Relaxed structures: C2H8ZnN2O4Te2

In C2H8ZnN2O4Te2 at 8 GPa, every Zn atom was replaced by Mn, Co or Cd. Each began in the structure of C2H8ZnN2O4Te2, and the atoms and the lattice relaxed at 8 GPa within its symmetry.

C2H8CoN2O4Te2 (P21/c), at 8 GPa, spin-polarized, relaxed in r2SCAN+rVV10:
{"group": "P2_1/c", "cell": {"a": 7.248, "b": 9.336, "c": 5.979, "beta": 103.1}, "sites": [["C", "4e", 0.2922, 0.7348, 0.6754], ["Co", "2a", 0, 0, 0], ["H", "4e", 0.0919, 0.1854, 0.3374], ["H", "4e", 0.1448, 0.0282, 0.4263], ["H", "4e", 0.2338, 0.0922, 0.7724], ["H", "4e", 0.2945, 0.1642, 0.0053], ["N", "4e", 0.1949, 0.636, 0.6202], ["O", "4e", 0.0464, 0.0856, 0.3285], ["O", "4e", 0.1811, 0.1527, 0.8779], ["Te", "4e", 0.455, 0.592, 0.2008]]}

C2H8CoN2O4Te2 (P21/c), at 8 GPa, spin-polarized, relaxed in rVV10 (doubtful):
{"group": "P2_1/c", "cell": {"a": 7.511, "b": 9.167, "c": 5.967, "beta": 105.02}, "sites": [["C", "4e", 0.2756, 0.7352, 0.666], ["Co", "2a", 0, 0, 0], ["H", "4e", 0.0975, 0.1789, 0.3269], ["H", "4e", 0.1561, 0.0185, 0.4192], ["H", "4e", 0.2359, 0.0949, 0.7752], ["H", "4e", 0.3, 0.1696, 0.0132], ["N", "4e", 0.1723, 0.6405, 0.5946], ["O", "4e", 0.0529, 0.0751, 0.3196], ["O", "4e", 0.188, 0.16, 0.8801], ["Te", "4e", 0.4445, 0.589, 0.1886]]}
